Relaxed structures: Fe5RhPt2

In Fe5RhPt2, every Pt atom was replaced by Ni, Cu or Pd. Each began in the structure of Fe5RhPt2, and the atoms and the lattice relaxed within its symmetry.

Fe5RhNi2 (I4/mmm), held on the lattice of Fe5RhPt2, spin-polarized, relaxed in PBEsol (Quantum ESPRESSO):
{"group": "I4/mmm", "cell": {"a": 5.281, "c": 7.308}, "sites": [["Fe", "2a", 0, 0, 0], ["Fe", "8f", 0.25, 0.25, 0.25], ["Ni", "4c", 0, 0.5, 0], ["Rh", "2b", 0, 0, 0.5]]}
